Relaxed structures: GeSi4

One point defect at a time was put into GeSi4: Ge-on-Si antisite (site 1 of 4); Si vacancy (site 2 of 4). The perfect cell has 30 atoms. Its lattice was held, and the atoms relaxed.

GeSi4 (C2/m), relaxed in PBE (GPAW):
{"group": "C2/m", "cell": {"a": 12.959, "b": 3.915, "c": 9.567, "beta": 119.5}, "sites": [["Ge", "4i", 0.0008, 0, 0.1303], ["Si", "4i", 0.1004, 0.5, 0.5285], ["Si", "4i", 0.104, 0.5, 0.2833], ["Si", "4i", 0.1998, 0, 0.6751], ["Si", "4i", 0.2029, 0, 0.9251]]}

A neutral Ge-on-Si antisite (site 1 of 4) in GeSi4 (C2/m), 30-atom cell, relaxed in PBE (GPAW):
30
Lattice="6.4793 -5.8721 0.0003 6.4793 5.8721 0.0003 -4.7118 0 8.3258" pbc="T T T"
Si 3.493 -1.962 0.613
Si 9.984 0 0.624
Si 3.493 1.962 0.613
Ge 5.868 -1.958 1.088
Ge -0.599 0 1.085
Ge 5.868 1.958 1.088
Si 6.485 -3.911 2.358
Si 6.503 0 2.352
Si 6.485 3.911 2.358
Si 2.347 -1.992 2.683
Si 8.845 0 2.703
Si 2.347 1.992 2.683
Si 2.958 -3.921 3.926
Ge 2.958 0 3.924
Si 2.958 3.921 3.926
Si 5.29 -3.915 4.402
Si 5.335 0 4.404
Si 5.29 3.915 4.402
Si 5.897 -1.96 5.621
Si -0.602 0 5.628
Si 5.897 1.96 5.621
Si 1.759 -3.91 5.97
Si 1.732 0 6.005
Si 1.759 3.91 5.97
Ge 8.843 0 7.24
Ge 2.372 -1.959 7.253
Ge 2.372 1.959 7.253
Si 4.754 -1.951 7.698
Si -1.742 0 7.704
Si 4.754 1.951 7.698

A neutral Si vacancy (site 2 of 4) in GeSi4 (C2/m), 30-atom cell, spin-polarized, relaxed in PBE (GPAW):
29
Lattice="6.4793 -5.8721 0.0003 6.4793 5.8721 0.0003 -4.7118 0 8.3258" pbc="T T T"
Si 9.972 0 0.611
Si 3.484 -1.962 0.651
Si 3.484 1.962 0.651
Ge 5.893 -1.947 1.014
Ge 5.893 1.947 1.014
Ge -0.59 0 1.096
Si 6.464 0 2.346
Si 6.513 -3.897 2.35
Si 6.513 3.897 2.35
Si 8.835 0 2.702
Si 2.372 -1.939 2.768
Si 2.372 1.939 2.768
Si 2.971 -3.937 3.944
Si 2.971 3.937 3.944
Si 2.911 0 4.071
Si 5.338 -3.921 4.419
Si 5.265 0 4.421
Si 5.338 3.921 4.419
Si 5.896 -1.95 5.64
Si 5.896 1.95 5.64
Si -0.511 0 5.656
Si 1.769 -3.882 5.982
Si 1.769 3.882 5.982
Ge 2.294 -1.753 7.069
Ge 2.294 1.753 7.069
Ge -4.093 0 7.247
Si 4.685 -1.942 7.692
Si -1.695 0 7.721
Si 4.685 1.942 7.692
